Crystal record: GeHfSn4N8 (Pm)

This crystal was modelled from GeSi5N8 (Pm; itself made from Si3N4 by substitution) by replacing Si by Sn, then replacing 20% of the Sn by Hf in an ordered pattern.

How was it computed?
Structure relaxed by PBE in our DFT code. Also run on that structure: the hybrid HSE06 (our DFT code).

Computing times, on virtual CPUs of a shared Intel Xeon (Granite Rapids) server
Method | k-points | One run
PBE (our DFT code) | 3×7×3 | 2.1 min on 1 CPU
r2SCAN (our DFT code) | 3×7×3 | 1.7 min on 1 CPU
HSE06 (our DFT code) | 2×4×2 | 4.2 min on 2 CPUs
One run is the wall time to compute the 14-atom cell from scratch, at fixed geometry with those k-points, plus any analysis of its bands, orbitals and charges, which differs between methods.

What does the calculation predict?
Band gap (eV): PBE gives 0.41, HSE06 gives 1.55
Formation energy (eV/atom): PBE gives 0.036
Volume per atom (Å³): PBE gives 16.39
Harmonic-mean electron mass (m_e): PBE gives 0.158

In PBE the gap is nearly direct; the valence edge is mainly N p; the conduction edge is mainly N s and Sn s. In VASP, PBE gives a formation energy of −0.006 eV/atom. The machine-learned potential PET-OMat-S+D3(BJ) disagrees on the formation energy, giving −0.157 eV/atom.

What is known of its stability?
At 0 K, the machine-learned potential PET-OMat-S+D3(BJ) finds it unstable, with imaginary vibration at the zone centre (down to 136i cm⁻¹). In PBE it is unstable against its elements.

Where are the atoms?
data_GeHfSn4N8
_symmetry_space_group_name_H-M 'Pm'
_symmetry_Int_Tables_number 6
_cell_length_a 8.62
_cell_length_b 3.422
_cell_length_c 8.822
_cell_angle_alpha 90
_cell_angle_beta 118.13
_cell_angle_gamma 90
loop_
_atom_site_label
_atom_site_fract_x
_atom_site_fract_y
_atom_site_fract_z
N1 0.3411 0 0.6776
N2 0.6738 0.5 0.3418
N3 0.3297 0 0.3208
N4 0.0231 0.5 0.3331
N5 0.2879 0.5 0.9829
N6 0.6943 0 0.0186
N7 0.6924 0.5 0.6889
N8 0.964 0 0.6324
Hf1 0.16 0 0.4227
Sn1 0.762 0.5 0.1626
Sn2 0.4066 0.5 0.2496
Sn3 0.6051 0 0.756
Sn4 0.2297 0 0.8375
Ge1 0.8304 0.5 0.5756